Relaxed structures: Cs2LiTlCl6

In Cs2LiTlCl6, every Cs atom was replaced by Na, K or Rb. Each began in the structure of Cs2LiTlCl6, and the atoms and the lattice relaxed within its symmetry.

Cs2LiTlCl6 (Fm-3m), relaxed in r2SCAN+D4:
{"group": "Fm-3m", "cell": {"a": 10.39}, "sites": [["Cl", "24e", 0, 0, 0.2496], ["Cs", "8c", 0.25, 0.25, 0.25], ["Li", "4a", 0, 0, 0], ["Tl", "4b", 0, 0, 0.5]]}

Na2LiTlCl6 (Fm-3m), unstable to distortion according to a learned potential, relaxed in r2SCAN:
{"group": "Fm-3m", "cell": {"a": 10.125}, "sites": [["Cl", "24e", 0, 0, 0.2464], ["Li", "4a", 0, 0, 0], ["Na", "8c", 0.25, 0.25, 0.25], ["Tl", "4b", 0, 0, 0.5]]}

Na2LiTlCl6 (Fm-3m), unstable to distortion according to a learned potential, relaxed in PBEsol:
{"group": "Fm-3m", "cell": {"a": 10.053}, "sites": [["Cl", "24e", 0, 0, 0.2456], ["Li", "4a", 0, 0, 0], ["Na", "8c", 0.25, 0.25, 0.25], ["Tl", "4b", 0, 0, 0.5]]}

K2LiTlCl6 (Fm-3m), unstable to distortion according to a learned potential, relaxed in r2SCAN:
{"group": "Fm-3m", "cell": {"a": 10.212}, "sites": [["Cl", "24e", 0, 0, 0.2474], ["K", "8c", 0.25, 0.25, 0.25], ["Li", "4a", 0, 0, 0], ["Tl", "4b", 0, 0, 0.5]]}

K2LiTlCl6 (Fm-3m), unstable to distortion according to a learned potential, relaxed in PBEsol:
{"group": "Fm-3m", "cell": {"a": 10.142}, "sites": [["Cl", "24e", 0, 0, 0.2466], ["K", "8c", 0.25, 0.25, 0.25], ["Li", "4a", 0, 0, 0], ["Tl", "4b", 0, 0, 0.5]]}

Rb2LiTlCl6 (Fm-3m), unstable to distortion according to a learned potential, relaxed in r2SCAN:
{"group": "Fm-3m", "cell": {"a": 10.288}, "sites": [["Cl", "24e", 0, 0, 0.2483], ["Li", "4a", 0, 0, 0], ["Rb", "8c", 0.25, 0.25, 0.25], ["Tl", "4b", 0, 0, 0.5]]}

Rb2LiTlCl6 (Fm-3m), unstable to distortion according to a learned potential, relaxed in PBEsol:
{"group": "Fm-3m", "cell": {"a": 10.207}, "sites": [["Cl", "24e", 0, 0, 0.2474], ["Li", "4a", 0, 0, 0], ["Rb", "8c", 0.25, 0.25, 0.25], ["Tl", "4b", 0, 0, 0.5]]}

Rb2LiTlCl6 (Fm-3m), unstable to distortion according to a learned potential, relaxed in r2SCAN+D4:
{"group": "Fm-3m", "cell": {"a": 10.242}, "sites": [["Cl", "24e", 0, 0, 0.2477], ["Li", "4a", 0, 0, 0], ["Rb", "8c", 0.25, 0.25, 0.25], ["Tl", "4b", 0, 0, 0.5]]}

Rb2LiTlCl6 (Fm-3m), held on the lattice of Cs2LiTlCl6, relaxed in r2SCAN:
{"group": "Fm-3m", "cell": {"a": 10.44}, "sites": [["Cl", "24e", 0, 0, 0.2503], ["Li", "4a", 0, 0, 0], ["Rb", "8c", 0.25, 0.25, 0.25], ["Tl", "4b", 0, 0, 0.5]]}

Rb2LiTlCl6 (Fm-3m), held on the lattice of Cs2LiTlCl6, relaxed in PBEsol:
{"group": "Fm-3m", "cell": {"a": 10.325}, "sites": [["Cl", "24e", 0, 0, 0.249], ["Li", "4a", 0, 0, 0], ["Rb", "8c", 0.25, 0.25, 0.25], ["Tl", "4b", 0, 0, 0.5]]}
